Relaxed structures: GdTaO4

In GdTaO4, one O atom in 16 (3-fold site) was replaced by N or P. All runs used one cell of 24 atoms, in which the atoms and the lattice relaxed.

GdTaO4 (C2/c), spin-polarized, relaxed in PBE0:
{"group": "C2/c", "cell": {"a": 7.039, "b": 11.094, "c": 5.079, "beta": 130.13}, "sites": [["Gd", "4e", 0, 0.1324, 0.75], ["O", "8f", 0.1536, 0.2926, 0.1601], ["O", "8f", 0.2382, 0.4686, 0.7086], ["Ta", "4e", 0, 0.4007, 0.25]]}

GdTaO4 (C2/c), spin-polarized, relaxed in HSE06:
{"group": "C2/c", "cell": {"a": 7.036, "b": 11.097, "c": 5.078, "beta": 130.11}, "sites": [["Gd", "4e", 0, 0.1325, 0.75], ["O", "8f", 0.1535, 0.2927, 0.1599], ["O", "8f", 0.2381, 0.4686, 0.7087], ["Ta", "4e", 0, 0.4009, 0.25]]}

N substituting for O (3-fold site) in GdTaO4 (C2/c), 1 in 16, spin-polarized, relaxed in PBEsol:
24
Lattice="0.2491 -5.4966 3.8322 0.2178 5.5381 3.8936 -7.0429 0.0199 0.0112" pbc="T T T"
O -2.537 -0.327 0.814
Ta -4.337 1.116 0.954
O -6.157 -0.321 1.133
N -4.599 -2.343 2.616
O -1.077 3.234 2.558
O -4.189 0.35 2.733
Gd -2.45 -1.437 2.903
Ta -5.996 -1.051 2.929
Gd -5.993 4.095 2.933
O -0.796 0.388 3.05
O -0.344 -2.277 3.254
O -3.861 3.24 3.267
O -2.693 -3.182 4.488
O -6.247 2.344 4.47
O -5.836 -0.278 4.708
Gd -0.574 -4.036 4.801
Ta -0.596 1.14 4.829
Gd -4.105 1.483 4.827
O -2.405 -0.304 4.99
O -5.468 -3.153 5.119
O -1.967 2.355 5.173
O -0.426 0.381 6.62
Ta -2.208 -1.066 6.761
O -4.052 0.381 6.915

N substituting for O (3-fold site) in GdTaO4 (C2/c), 1 in 16, spin-polarized, relaxed in PBE0:
24
Lattice="0.2606 -5.5486 3.8541 0.2236 5.5863 3.9101 -7.0822 0.0236 -0.0021" pbc="T T T"
O -2.543 -0.343 0.807
Ta -4.364 1.123 0.957
O -6.195 -0.327 1.139
N -4.63 -2.322 2.575
O -1.092 3.287 2.569
O -4.209 0.362 2.731
Gd -2.452 -1.451 2.918
Ta -6.042 -1.038 2.932
Gd -6.02 4.128 2.936
O -0.783 0.39 3.076
O -0.324 -2.277 3.277
O -3.867 3.29 3.277
O -2.712 -3.238 4.494
O -6.285 2.339 4.472
O -5.858 -0.289 4.711
Gd -0.567 -4.069 4.827
Gd -4.118 1.49 4.839
Ta -0.589 1.145 4.857
O -2.406 -0.316 5.023
O -5.478 -3.208 5.135
O -1.958 2.348 5.198
O -0.413 0.393 6.643
Ta -2.209 -1.074 6.794
O -4.063 0.393 6.956

N substituting for O (3-fold site) in GdTaO4 (C2/c), 1 in 16, spin-polarized, relaxed in HSE06:
24
Lattice="0.261 -5.5498 3.8547 0.2238 5.5877 3.911 -7.0792 0.0238 -0.0028" pbc="T T T"
O -2.543 -0.343 0.808
Ta -4.362 1.122 0.957
O -6.192 -0.327 1.137
N -4.628 -2.321 2.574
O -1.092 3.289 2.569
O -4.207 0.362 2.732
Gd -2.451 -1.452 2.919
Ta -6.039 -1.037 2.932
Gd -6.018 4.129 2.936
O -0.782 0.39 3.076
O -0.323 -2.276 3.278
O -3.864 3.292 3.278
O -2.71 -3.24 4.494
O -6.283 2.339 4.471
O -5.856 -0.289 4.712
Gd -0.566 -4.069 4.827
Gd -4.116 1.492 4.84
Ta -0.588 1.144 4.858
O -2.404 -0.316 5.023
O -5.474 -3.211 5.136
O -1.956 2.347 5.2
O -0.413 0.393 6.645
Ta -2.207 -1.072 6.795
O -4.059 0.394 6.956

P substituting for O (3-fold site) in GdTaO4 (C2/c), 1 in 16, spin-polarized, relaxed in PBEsol:
24
Lattice="0.3221 -5.5374 3.786 0.1227 5.6933 4.0245 -7.0525 0.1281 0.0336" pbc="T T T"
O -2.487 -0.274 0.827
Ta -4.423 1.214 0.865
O -6.225 -0.131 1.036
O -5.746 2.32 1.761
O -1.111 3.423 2.635
O -4.245 0.322 2.71
P -4.913 -2.645 2.824
Gd -2.447 -1.358 2.863
Ta -6.145 -0.568 2.947
O -0.784 0.532 3.064
Gd -5.995 4.235 3.058
O -0.381 -2.078 3.26
O -3.827 3.358 3.387
O -2.662 -3.152 4.475
O -6.258 2.553 4.642
Gd -0.48 -3.909 4.737
Gd -4.05 1.511 4.745
O -5.886 -0.043 4.788
Ta -0.645 1.276 4.937
O -2.337 -0.201 4.99
O -1.995 2.5 5.297
O -0.467 0.575 6.705
Ta -2.173 -0.904 6.85
O -3.934 0.388 6.941

P substituting for O (3-fold site) in GdTaO4 (C2/c), 1 in 16, spin-polarized, relaxed in PBE0:
24
Lattice="0.3743 -5.593 3.7566 0.0454 5.7635 4.0205 -7.2015 0.2076 0.0632" pbc="T T T"
O -2.32 -0.384 0.822
O -6.4 -0.023 1.091
O -5.982 2.478 1.732
P -4.972 -2.554 2.73
O -4.37 0.425 2.654
O -1.206 3.5 2.657
Gd -2.466 -1.337 2.866
Ta -6.306 -0.524 2.974
O -0.794 0.542 3.085
Gd -6.179 4.366 3.107
O -0.393 -2.074 3.26
O -3.961 3.452 3.376
O -2.737 -3.218 4.473
Ta -4.293 -4.216 4.644
Gd -0.54 -3.966 4.717
Gd -4.135 1.557 4.741
O -6.436 2.642 4.662
O -5.954 0.003 4.77
Ta -0.703 1.339 4.92
O -2.429 -0.158 5.004
O -2.066 2.521 5.277
O -0.47 0.622 6.642
Ta -2.217 -0.912 6.847
O -4.053 0.454 7.033

P substituting for O (3-fold site) in GdTaO4 (C2/c), 1 in 16, spin-polarized, relaxed in HSE06:
24
Lattice="0.3756 -5.5944 3.7566 0.0444 5.7653 4.0212 -7.2001 0.2091 0.0628" pbc="T T T"
O -2.319 -0.385 0.823
O -6.398 -0.022 1.09
O -5.982 2.48 1.73
P -4.971 -2.552 2.728
O -4.371 0.429 2.654
O -1.206 3.504 2.658
Gd -2.464 -1.338 2.866
Ta -6.304 -0.521 2.974
O -0.792 0.542 3.085
Gd -6.177 4.367 3.107
O -0.392 -2.073 3.261
O -3.96 3.455 3.377
O -2.736 -3.219 4.473
Ta -4.292 -4.216 4.643
Gd -0.539 -3.967 4.716
Gd -4.135 1.559 4.742
O -6.434 2.644 4.663
O -5.953 0.004 4.77
Ta -0.704 1.339 4.921
O -2.428 -0.157 5.004
O -2.066 2.521 5.277
O -0.471 0.624 6.643
Ta -2.216 -0.91 6.848
O -4.052 0.455 7.033
